Relaxed structures: LaI3

Sheets with different numbers of (010) layers were taken from layered LaI3, stacked as in the bulk. Each sheet stands free in vacuum, and its atoms and in-plane lattice relaxed.

LaI3 (Cmcm), relaxed in r2SCAN+D3(BJ):
{"group": "Cmcm", "cell": {"a": 4.434, "b": 14.103, "c": 10.092}, "sites": [["I", "4c", 0, 0.4199, 0.25], ["I", "8f", 0, 0.1447, 0.065], ["La", "4c", 0, 0.2429, 0.75]]}

LaI3 (Cmcm), relaxed in rVV10:
{"group": "Cmcm", "cell": {"a": 4.465, "b": 13.941, "c": 10.144}, "sites": [["I", "4c", 0, 0.4235, 0.25], ["I", "8f", 0, 0.1419, 0.064], ["La", "4c", 0, 0.2434, 0.75]]}

LaI3 (Cmcm), relaxed in r2SCAN+D4:
{"group": "Cmcm", "cell": {"a": 4.442, "b": 14.242, "c": 10.117}, "sites": [["I", "4c", 0, 0.4185, 0.25], ["I", "8f", 0, 0.1457, 0.0653], ["La", "4c", 0, 0.2426, 0.75]]}

A sheet of LaI3 (Cmcm), 1 layer, relaxed in r2SCAN+D3(BJ):
8
Lattice="10.1224 0 0 0 4.4157 0 0 0 17.8385" pbc="T T F"
I 7.592 2.208 6.485
I 0.671 0 7.43
I 4.39 0 7.43
La 7.592 0 8.781
La 2.531 2.208 9.057
I 5.732 2.208 10.409
I 9.452 2.208 10.409
I 2.531 0 11.354

A sheet of LaI3 (Cmcm), 1 layer, relaxed in rVV10:
8
Lattice="10.1495 0 0 0 4.4317 0 0 0 17.8385" pbc="T T F"
I 7.612 2.216 6.456
I 0.665 0 7.404
I 4.41 0 7.404
La 7.612 0 8.78
La 2.537 2.216 9.059
I 5.74 2.216 10.434
I 9.485 2.216 10.434
I 2.537 0 11.383

A sheet of LaI3 (Cmcm), 1 layer, relaxed in r2SCAN+D4:
8
Lattice="10.1377 0 0 0 4.424 0 0 0 17.8385" pbc="T T F"
I 7.603 2.212 6.489
I 0.673 0 7.431
I 4.396 0 7.431
La 7.603 0 8.783
La 2.534 2.212 9.055
I 5.742 2.212 10.407
I 9.465 2.212 10.407
I 2.534 0 11.349

A sheet of LaI3 (Cmcm), 2 layers, relaxed in r2SCAN+D3(BJ):
16
Lattice="10.1077 0 0 0 4.4237 0 0 0 24.8092" pbc="T T F"
I 7.581 2.212 6.446
I 0.668 0 7.367
I 4.386 0 7.367
La 7.581 0 8.742
La 2.527 2.212 8.982
I 5.712 2.212 10.344
I 9.449 2.212 10.344
I 2.527 0 11.279
I 7.581 0 13.531
I 0.658 2.212 14.465
I 4.396 2.212 14.465
La 7.581 2.212 15.827
La 2.527 0 16.067
I 5.722 0 17.442
I 9.439 0 17.442
I 2.527 2.212 18.363

A sheet of LaI3 (Cmcm), 2 layers, relaxed in rVV10:
16
Lattice="10.1461 0 0 0 4.4459 0 0 0 24.8092" pbc="T T F"
I 7.61 2.223 6.462
I 0.664 0 7.379
I 4.409 0 7.379
La 7.61 0 8.784
La 2.537 2.223 9.016
I 5.723 2.223 10.405
I 9.496 2.223 10.405
I 2.537 0 11.345
I 7.61 0 13.464
I 0.65 2.223 14.404
I 4.423 2.223 14.404
La 7.61 2.223 15.793
La 2.537 0 16.026
I 5.737 0 17.43
I 9.482 0 17.43
I 2.537 2.223 18.347

A sheet of LaI3 (Cmcm), 2 layers, relaxed in r2SCAN+D4:
16
Lattice="10.129 0 0 0 4.433 0 0 0 24.8092" pbc="T T F"
I 7.597 2.217 6.425
I 0.671 0 7.346
I 4.393 0 7.346
La 7.597 0 8.717
La 2.532 2.217 8.958
I 5.727 2.217 10.319
I 9.467 2.217 10.319
I 2.532 0 11.253
I 7.597 0 13.557
I 0.663 2.217 14.49
I 4.402 2.217 14.49
La 7.597 2.217 15.851
La 2.532 0 16.092
I 5.736 0 17.464
I 9.458 0 17.464
I 2.532 2.217 18.384

A sheet of LaI3 (Cmcm), 3 layers, relaxed in r2SCAN+D3(BJ):
24
Lattice="10.1017 0 0 0 4.4275 0 0 0 31.7799" pbc="T T F"
I 7.576 2.214 6.418
I 0.667 0 7.336
I 4.383 0 7.336
La 7.576 0 8.712
La 2.525 2.214 8.949
I 5.708 2.214 10.311
I 9.445 2.214 10.311
I 2.525 0 11.244
I 7.576 0 13.492
I 0.656 2.214 14.405
I 4.395 2.214 14.405
La 7.576 2.214 15.79
La 2.525 0 15.99
I 5.707 0 17.375
I 9.446 0 17.375
I 2.525 2.214 18.288
I 7.576 2.214 20.536
I 0.657 0 21.469
I 4.394 0 21.469
La 7.576 0 22.831
La 2.525 2.214 23.068
I 5.718 2.214 24.444
I 9.434 2.214 24.444
I 2.525 0 25.362

A sheet of LaI3 (Cmcm), 3 layers, relaxed in rVV10:
24
Lattice="10.1447 0 0 0 4.453 0 0 0 31.7799" pbc="T T F"
I 7.609 2.227 6.478
I 0.663 0 7.391
I 4.409 0 7.391
La 7.609 0 8.797
La 2.536 2.227 9.024
I 5.722 2.227 10.414
I 9.495 2.227 10.414
I 2.536 0 11.35
I 7.609 0 13.468
I 0.648 2.227 14.382
I 4.424 2.227 14.382
La 7.609 2.227 15.797
La 2.536 0 15.983
I 5.72 0 17.398
I 9.497 0 17.398
I 2.536 2.227 18.312
I 7.609 2.227 20.43
I 0.65 0 21.366
I 4.423 0 21.366
La 7.609 0 22.756
La 2.536 2.227 22.983
I 5.736 2.227 24.389
I 9.482 2.227 24.389
I 2.536 0 25.301

A sheet of LaI3 (Cmcm), 3 layers, relaxed in r2SCAN+D4:
24
Lattice="10.1254 0 0 0 4.439 0 0 0 31.7799" pbc="T T F"
I 7.594 2.219 6.389
I 0.67 0 7.306
I 4.392 0 7.306
La 7.594 0 8.678
La 2.531 2.219 8.914
I 5.724 2.219 10.276
I 9.464 2.219 10.276
I 2.531 0 11.206
I 7.594 0 13.496
I 0.66 2.219 14.407
I 4.403 2.219 14.407
La 7.594 2.219 15.79
La 2.531 0 15.99
I 5.723 0 17.373
I 9.465 0 17.373
I 2.531 2.219 18.284
I 7.594 2.219 20.573
I 0.661 0 21.504
I 4.402 0 21.504
La 7.594 0 22.866
La 2.531 2.219 23.101
I 5.733 2.219 24.474
I 9.455 2.219 24.474
I 2.531 0 25.391
